Crystal record: Pb6S3Se2Te (P2/m)

The starting structure is that of Pb2SSe (P4/mmm), with 1/3 of the Se replaced by Te in one ordered arrangement.

We optimised the atoms and lattice with plane-wave PBEsol in Quantum ESPRESSO, keeping the symmetry. For comparison we relaxed it with the machine-learned potential PET-OMat-S.

Computing times, on virtual CPUs of a shared server
Method | k-points | One run
PBEsol (Quantum ESPRESSO) | 4×6×3 | 13 min on 8 CPUs
PET-OMat-S | n/a | under 1 s on 1 CPU
One run is the wall time to compute the 12-atom cell from scratch, at fixed geometry with those k-points, plus any analysis of its bands, orbitals and charges, which differs between methods.

A machine-learned potential finds that this structure, once disturbed, distorts and gains at least 5 meV per atom. The formation energy's elemental references include the S8 molecule.

The crystal is monoclinic (P2/m). Its primitive cell in POSCAR format:
Pb6S3Se2Te
1.0
7.4257 0 -0.0013
0 4.2892 0
-0.0051 0 10.5054
S Se Te Pb
3 2 1 6
Direct
0.5 0 0
0.8332 0 0.3335
0.1668 0 0.6665
0.3333 0.5 0.3403
0.6667 0.5 0.6597
0 0.5 0
0.8262 0 0.823
0.6579 0.5 0.1704
0.1738 0 0.177
0 0.5 0.5
0.5 0 0.5
0.3421 0.5 0.8296

Property | Method and value
Formation energy (eV/atom) | PBEsol gives −0.490, PET-OMat-S gives −0.502
Volume per atom (Å³) | PBEsol gives 27.88, PET-OMat-S gives 29.53
Bulk modulus (GPa) | PET-OMat-S gives 47

It has no band gap in PBEsol.

At 0 K, PET-OMat-S finds it unstable, with imaginary vibration at the zone centre (down to 59i cm⁻¹).